Relaxed structures: Ni3ZnC

In Ni3ZnC, one C atom in 8 was replaced by B, Si or Ge. All runs used one cell of 40 atoms, in which the atoms and the lattice relaxed.

B substituting for C in Ni3ZnC (Pm-3m), 1 in 8, relaxed in r2SCAN:
{"group": "Pm-3m", "cell": {"a": 7.474}, "sites": [["B", "1a", 0, 0, 0], ["C", "1b", 0.5, 0.5, 0.5], ["C", "3c", 0, 0.5, 0.5], ["C", "3d", 0, 0, 0.5], ["Ni", "6e", 0, 0, 0.2537], ["Ni", "6f", 0.2503, 0.5, 0.5], ["Ni", "12h", 0, 0.2504, 0.5], ["Zn", "8g", 0.2485, 0.2485, 0.2485]]}

B substituting for C in Ni3ZnC (Pm-3m), 1 in 8, relaxed in PBEsol:
{"group": "Pm-3m", "cell": {"a": 7.451}, "sites": [["B", "1a", 0, 0, 0], ["C", "1b", 0.5, 0.5, 0.5], ["C", "3c", 0, 0.5, 0.5], ["C", "3d", 0, 0, 0.5], ["Ni", "6e", 0, 0, 0.2538], ["Ni", "6f", 0.2502, 0.5, 0.5], ["Ni", "12h", 0, 0.2504, 0.5], ["Zn", "8g", 0.2486, 0.2486, 0.2486]]}

B substituting for C in Ni3ZnC (Pm-3m), 1 in 8, relaxed in HSE06:
{"group": "Pm-3m", "cell": {"a": 7.472}, "sites": [["B", "1a", 0, 0, 0], ["C", "1b", 0.5, 0.5, 0.5], ["C", "3c", 0, 0.5, 0.5], ["C", "3d", 0, 0, 0.5], ["Ni", "6e", 0, 0, 0.2541], ["Ni", "6f", 0.2504, 0.5, 0.5], ["Ni", "12h", 0, 0.2504, 0.5], ["Zn", "8g", 0.2488, 0.2488, 0.2488]]}

Si substituting for C in Ni3ZnC (Pm-3m), 1 in 8, relaxed in r2SCAN:
40
Lattice="7.5036 0.1622 -0.1725 0.162 7.5517 -0.2787 -0.1724 -0.2789 7.5532" pbc="T T T"
Ni 5.75 5.908 -0.309
Zn 7.579 7.696 -0.331
Ni 2.112 5.855 -0.208
Zn 0.111 3.827 -0.132
Si 1.857 1.337 1.23
Ni 3.834 2.236 1.514
C 1.895 5.397 1.628
Ni 3.773 5.747 1.626
C 5.635 5.661 1.57
Ni 5.728 7.547 1.617
C 5.608 1.885 1.658
Ni 5.778 3.795 1.668
Ni 7.483 5.553 1.707
Ni 1.719 3.592 1.761
Ni 7.393 1.763 1.978
Ni 1.634 7.157 2.015
Zn 3.768 7.482 3.442
Ni 1.998 1.816 3.513
Zn 7.493 3.729 3.525
Zn 3.752 3.756 3.49
Ni 5.53 5.584 3.487
Zn 7.442 7.49 3.54
Ni 5.453 1.855 3.569
Ni 1.854 5.4 3.592
C 1.816 1.724 5.323
Ni 3.739 1.915 5.317
Ni 1.918 3.687 5.278
Ni 5.71 3.734 5.337
Ni 3.74 5.683 5.343
C 5.595 1.829 5.439
C 5.616 5.607 5.36
C 1.865 5.557 5.461
Ni 5.464 -0.055 5.602
Ni -0.01 5.433 5.593
Ni -0.048 1.709 5.707
Ni 1.631 -0.109 5.83
Ni 2.086 2.153 7.075
Zn 3.829 3.789 7.235
Ni 5.517 1.854 7.322
Zn 3.655 -0.068 7.458

Si substituting for C in Ni3ZnC (Pm-3m), 1 in 8, relaxed in PBEsol:
40
Lattice="7.4835 0.1731 -0.1873 0.1731 7.5163 -0.3127 -0.1873 -0.3127 7.5202" pbc="T T T"
Zn 7.524 7.66 -0.408
Ni 5.807 5.851 -0.338
Ni 2.127 5.883 -0.219
Zn 0.144 3.834 -0.143
Si 1.851 1.244 1.119
Ni 3.807 2.16 1.522
C 5.585 5.618 1.528
C 5.589 1.849 1.609
C 1.846 5.343 1.586
Ni 5.722 7.49 1.585
Ni 1.725 3.536 1.734
Ni 5.718 3.758 1.666
Ni 7.438 5.503 1.695
Ni 3.724 5.669 1.667
Ni 7.381 1.777 1.879
Ni 1.599 7.105 1.972
Ni 5.517 5.559 3.443
Zn 3.741 7.442 3.393
Ni 1.96 1.776 3.463
Ni 5.474 1.857 3.521
Zn 3.733 3.729 3.451
Zn 7.464 3.685 3.479
Zn 7.438 7.483 3.494
Ni 1.83 5.369 3.558
Ni 3.739 1.928 5.246
Ni 1.896 3.66 5.237
C 1.835 1.701 5.279
Ni 5.683 3.709 5.3
Ni 3.729 5.602 5.29
C 5.601 5.582 5.311
C 5.597 1.814 5.387
C 1.859 5.535 5.429
Ni 5.412 -0.058 5.519
Ni -0.01 5.382 5.46
Ni -0.025 1.726 5.671
Ni 1.634 -0.101 5.865
Ni 2.112 2.146 7.028
Zn 3.823 3.777 7.2
Ni 5.487 1.843 7.257
Zn 3.696 -0.111 7.406

Ge substituting for C in Ni3ZnC (Pm-3m), 1 in 8, relaxed in r2SCAN:
40
Lattice="7.5651 -0.2869 -0.239 -0.2877 7.5268 0.2389 -0.2372 0.2362 7.5763" pbc="T T T"
Ni 5.719 1.525 -0.096
Zn 7.368 3.422 -0.05
Ni 1.549 5.475 0.128
Ni 3.612 5.196 1.695
Ni 5.167 -0.068 1.819
Ge 1.294 1.338 1.809
C 5.245 1.822 1.758
Ni 5.491 3.726 1.832
C 5.448 5.655 1.82
Ni 2.38 7.2 1.823
Ni 3.481 2.112 2.043
C 1.738 5.537 2.038
Ni 7.011 1.944 2.112
Ni 1.491 3.75 2.064
Ni -0.202 5.822 2.133
Zn 7.406 -0.095 3.59
Ni 5.402 5.634 3.732
Zn 3.656 0.084 3.798
Ni 5.281 2.008 3.756
Zn 7.229 3.762 3.762
Zn 3.419 3.857 3.789
Ni 1.527 5.826 3.913
Ni 1.417 2.2 3.95
Ni 5.704 -0.04 5.468
Ni 3.49 2.053 5.463
C 5.345 1.819 5.613
Ni 7.242 1.936 5.566
Ni 5.308 3.751 5.629
Ni 3.446 5.552 5.606
C 5.321 5.623 5.637
C 1.574 1.97 5.74
Ni 1.543 7.609 5.71
C 1.56 5.743 5.824
Ni -0.352 5.779 5.843
Ni 1.497 3.877 5.938
Ni 2.121 1.675 7.426
Zn 3.496 7.381 7.376
Zn 3.501 3.753 7.501
Ni 5.442 5.618 7.528
Zn -0.332 7.721 7.643

Ge substituting for C in Ni3ZnC (Pm-3m), 1 in 8, relaxed in HSE06:
40
Lattice="7.543 -0.2363 -0.2051 -0.2374 7.5032 0.2033 -0.201 0.198 7.6235" pbc="T T T"
Ni 5.611 1.65 -0.071
Zn 7.413 3.441 -0.054
Ni 5.217 -0.099 1.811
C 5.303 1.795 1.832
Ni 5.586 3.702 1.767
Ni 3.654 5.145 1.755
C 5.478 5.583 1.841
Ni 2.441 7.149 1.785
Ge 1.416 1.341 1.895
Ni 3.571 2.152 1.955
C 1.774 5.512 2.018
Ni 7.047 1.89 2.145
Ni 1.485 3.744 2.073
Ni -0.158 5.846 2.141
Zn 7.339 -0.1 3.646
Zn 3.652 0.101 3.825
Ni 5.297 2.006 3.792
Zn 3.425 3.815 3.831
Zn 7.249 3.784 3.792
Ni 5.343 5.579 3.762
Ni 1.603 5.817 3.896
Ni 1.445 2.181 3.994
Ni 1.692 0.102 5.517
Ni 3.533 2.016 5.516
Ni 5.723 -0.02 5.615
Ni 3.492 5.56 5.622
C 5.387 1.834 5.655
Ni 7.279 1.931 5.671
Ni 5.371 3.757 5.653
C 5.367 5.632 5.676
C 1.634 1.989 5.77
C 1.602 5.749 5.815
Ni 1.553 3.879 5.908
Ni -0.299 5.731 5.893
Zn 3.524 7.395 7.377
Ni 2.09 1.727 7.474
Zn 3.537 3.782 7.502
Ni 5.492 5.631 7.588
Ni 1.474 5.622 7.71
Zn -0.265 7.687 7.743
